Relaxed structures: SrZn2InGa

Films of SrZn2InGa with (100) faces were cut to different thicknesses. Each has the bulk's composition, and bare surfaces. The in-plane lattice was held at the bulk's, and all atoms relaxed.

SrZn2InGa (I4mm), relaxed in PBEsol:
{"group": "I4mm", "cell": {"a": 4.38, "c": 11.214}, "sites": [["Ga", "2a", 0, 0, 0.3828], ["In", "2a", 0, 0, 0.6235], ["Sr", "2a", 0, 0, 0.9982], ["Zn", "4b", 0, 0.5, 0.2664]]}

The (100) surface of SrZn2InGa (I4mm), 4.4 Å film, relaxed in r2SCAN:
10
Lattice="11.2925 0 0 0 4.4226 0 0 0 15.1898" pbc="T T F"
In 1.267 2.211 6.007
Zn 2.85 0 6.418
Sr 5.943 2.211 6.679
Ga 9.888 2.211 6.718
Zn 8.703 0 7.048
Zn 3.057 2.211 8.142
Sr 0.296 0 8.511
Ga 4.242 0 8.472
Zn 8.496 2.211 8.772
In 6.913 0 9.182

The (100) surface of SrZn2InGa (I4mm), 4.4 Å film, relaxed in PBEsol:
10
Lattice="11.2144 0 0 0 4.3796 0 0 0 15.1898" pbc="T T F"
In 1.276 2.19 5.994
Zn 2.857 0 6.454
Sr 5.88 2.19 6.727
Ga 9.82 2.19 6.653
Zn 8.62 0 7.033
Zn 3.013 2.19 8.156
Sr 0.273 0 8.463
Ga 4.213 0 8.537
Zn 8.464 2.19 8.736
In 6.884 0 9.196

The (100) surface of SrZn2InGa (I4mm), 6.6 Å film, relaxed in r2SCAN:
15
Lattice="11.2925 0 0 0 4.4226 0 0 0 17.3796" pbc="T T F"
In 1.408 2.211 6.223
Ga 9.919 2.211 6.409
Zn 8.752 0 6.546
Sr 5.642 2.211 6.521
Zn 2.912 0 6.634
Sr 0.054 0 8.69
Ga 4.343 0 8.69
In 7.065 0 8.69
Zn 2.927 2.211 8.69
Zn 8.653 2.211 8.69
Zn 2.912 0 10.746
Zn 8.752 0 10.833
Sr 5.642 2.211 10.859
Ga 9.919 2.211 10.971
In 1.408 2.211 11.157

The (100) surface of SrZn2InGa (I4mm), 6.6 Å film, relaxed in PBEsol:
15
Lattice="11.2144 0 0 0 4.3796 0 0 0 17.3796" pbc="T T F"
In 1.407 2.19 6.223
Ga 9.866 2.19 6.426
Sr 5.583 2.19 6.54
Zn 2.909 0 6.618
Zn 8.682 0 6.581
Sr 0.074 0 8.69
Ga 4.296 0 8.69
In 6.996 0 8.69
Zn 2.896 2.19 8.69
Zn 8.597 2.19 8.69
Zn 2.909 0 10.761
Zn 8.682 0 10.798
Sr 5.583 2.19 10.839
Ga 9.866 2.19 10.954
In 1.407 2.19 11.157

The (100) surface of SrZn2InGa (I4mm), 8.8 Å film, relaxed in r2SCAN:
20
Lattice="11.2925 0 0 0 4.4226 0 0 0 19.5694" pbc="T T F"
Zn 8.658 0 6.349
In 1.173 2.211 6.285
Sr 5.988 2.211 6.488
Ga 9.67 2.211 6.531
Zn 2.767 0 6.679
Ga 4.506 0 8.437
Zn 3.045 2.211 8.457
In 7.216 0 8.731
Sr 11.202 0 8.672
Zn 8.724 2.211 9.029
Zn 3.078 0 10.54
In 1.57 2.211 10.839
Sr 5.556 2.211 10.898
Zn 8.691 0 11.113
Ga 10.152 2.211 11.133
Zn 8.413 2.211 12.89
Ga 4.024 0 13.039
Sr 0.342 0 13.082
Zn 3.012 2.211 13.22
In 6.82 0 13.285

The (100) surface of SrZn2InGa (I4mm), 8.8 Å film, relaxed in PBEsol:
20
Lattice="11.2144 0 0 0 4.3796 0 0 0 19.5694" pbc="T T F"
In 1.165 2.19 6.311
Zn 8.557 0 6.383
Sr 5.946 2.19 6.527
Ga 9.607 2.19 6.543
Zn 2.757 0 6.699
Ga 4.486 0 8.459
Zn 3.037 2.19 8.463
Sr 11.124 0 8.673
In 7.164 0 8.761
Zn 8.671 2.19 9.022
Zn 3.064 0 10.547
In 1.557 2.19 10.808
Sr 5.516 2.19 10.896
Zn 8.644 0 11.106
Ga 10.093 2.19 11.111
Zn 8.364 2.19 12.87
Sr 0.339 0 13.042
Ga 3.999 0 13.027
Zn 2.95 2.19 13.187
In 6.772 0 13.258
